Relaxed structures: WPt2

In WPt2, every Pt atom was replaced by Co, Ni or Pd. Each began in the structure of WPt2, and the atoms and the lattice relaxed within its symmetry.

WCo2 (Immm), spin-polarized, relaxed in PBEsol (our DFT code):
{"group": "Immm", "cell": {"a": 2.607, "b": 3.536, "c": 7.712}, "sites": [["Co", "4i", 0, 0, 0.3287], ["W", "2a", 0, 0, 0]]}

WCo2 (Immm), spin-polarized, relaxed in OFR2 (VASP):
{"group": "Immm", "cell": {"a": 2.632, "b": 3.514, "c": 7.716}, "sites": [["Co", "4i", 0, 0, 0.3281], ["W", "2a", 0, 0, 0]]}

WNi2 (Immm), relaxed in PBEsol (our DFT code):
{"group": "Immm", "cell": {"a": 2.625, "b": 3.598, "c": 7.63}, "sites": [["Ni", "4i", 0, 0, 0.3311], ["W", "2a", 0, 0, 0]]}

WPd2 (Immm), relaxed in OFR2 (VASP):
{"group": "Immm", "cell": {"a": 2.743, "b": 3.923, "c": 8.171}, "sites": [["Pd", "4i", 0, 0, 0.3348], ["W", "2a", 0, 0, 0]]}

WNi2 (Immm), held on the lattice of WPt2, relaxed in PBEsol (our DFT code):
{"group": "Immm", "cell": {"a": 2.763, "b": 3.934, "c": 8.263}, "sites": [["Ni", "4i", 0, 0, 0.3364], ["W", "2a", 0, 0, 0]]}

WNi2 (Immm), held on the lattice of WPt2, relaxed in OFR2 (VASP):
{"group": "Immm", "cell": {"a": 2.768, "b": 3.94, "c": 8.276}, "sites": [["Ni", "4i", 0, 0, 0.3365], ["W", "2a", 0, 0, 0]]}

WNi2 (Immm), held on the lattice of WPt2, relaxed in r2SCAN (VASP):
{"group": "Immm", "cell": {"a": 2.779, "b": 3.957, "c": 8.31}, "sites": [["Ni", "4i", 0, 0, 0.3362], ["W", "2a", 0, 0, 0]]}

WNi2 (Immm), held on the lattice of WPt2, relaxed in HSE06 (our DFT code):
{"group": "Immm", "cell": {"a": 2.766, "b": 3.945, "c": 8.256}, "sites": [["Ni", "4i", 0, 0, 0.336], ["W", "2a", 0, 0, 0]]}
